Zn2RhCu (P4mm)

Zn2RhCu was modelled from Ir2RhCu (P4mm) by replacing Ir by Zn.

We optimised the atoms and lattice with plane-wave r2SCAN in our DFT code, keeping the symmetry. For comparison we relaxed it with PBEsol (our DFT code).

Computing times, on virtual CPUs of a shared AMD EPYC server
Method | k-points | One run
r2SCAN (our DFT code) | 13×13×5 | 35 s on 1 CPU
PBEsol (our DFT code) | 13×13×5 | 19 s on 1 CPU
r2SCAN+SOC (VASP) | 13×13×5 | not given
MS1 (VASP) | 13×13×5 | not given
TPSS (VASP) | 13×13×5 | not given
HSE06 (our DFT code) | 11×11×4 | 58 s on 2 CPUs
RPA@r2SCAN (VASP) | n/a | not given
PBEsol+DMFT (w2dynamics) | 20×20×10 | not given
One run is the wall time to compute the 4-atom cell from scratch, at fixed geometry with those k-points, plus any analysis of its bands, orbitals and charges, which differs between methods. The RPA's time for a cell covers about twenty starts of its program, on the primitive cell and several k-meshes, which count as one run. DMFT's k-points and times are for primitive cells, which can have fewer atoms, and one run covers its bands and all the iterations of its loop.

The cell's proportions changed by 49% as it relaxed. A machine-learned potential finds that this structure, once disturbed, distorts and gains at least 17 meV per atom. The plasma energy is the unscreened one, from the bands' slopes on the Fermi surface, which was sampled on a fine grid of its own, and not on the k-mesh. It is not the plasmon's energy, which is shifted by transitions between bands. Among metals that have been measured, Drude fits to optical data mostly come within 10% of such values for simple and noble metals. They are up to about 40% lower for transition metals and their compounds, and lower still for strongly correlated ones. The mean over directions is a root mean square. The product ρλ of resistivity and mean free path follows from the Fermi surface alone, which was sampled on a fine grid of its own, and not on the k-mesh. It assumes one mean free path λ for all electrons, and gives neither ρ nor λ by itself. The smaller it is, the less resistivity a thin film's or wire's surfaces add. As a guide to real films it is rough: among metals that have been measured, fits to resistivity against thickness match it for some, and are larger for most, at times tenfold. The mean over directions is a harmonic one.

data_Zn2RhCu
_symmetry_space_group_name_H-M 'P4mm'
_symmetry_Int_Tables_number 99
_cell_length_a 3.067
_cell_length_b 3.067
_cell_length_c 5.559
_cell_angle_alpha 90
_cell_angle_beta 90
_cell_angle_gamma 90
loop_
_atom_site_label
_atom_site_fract_x
_atom_site_fract_y
_atom_site_fract_z
Cu1 0.5 0.5 0.2576
Rh1 0 0 0.9921
Zn1 0 0 0.4815
Zn2 0.5 0.5 0.7542

Method | Formation energy (eV/atom) | Volume per atom (Å³) | Drude plasma energy (mean over directions), in eV | Resistivity times mean free path, ρλ (mean over directions), in 10⁻¹⁶ Ω m²
r2SCAN | −0.168 | 13.07 | 5.67 | 10.81
PBEsol | −0.139 | 12.91 | 5.51 | 10.68

It has no band gap in r2SCAN. It has none in HSE06 either. Dynamical mean-field theory (PBEsol+DMFT in w2dynamics; U = 4.5 eV and J = 0.67 eV on Rh d) describes the paramagnet at 600 K. Such results depend on U and J. The paramagnet is a Fermi liquid. It has a mass enhancement of 1.1 and no large unscreened d moment.

At 0 K, PBEsol finds it unstable against strain. The RPA's numerical error is about 5 meV per atom in a crystal with a clear gap and 15 in one without, or at times three times that, so it doesn't resolve smaller differences. In RPA@r2SCAN (VASP), at the r2SCAN geometry, this crystal's formation energy from the elements is −0.172 eV/atom.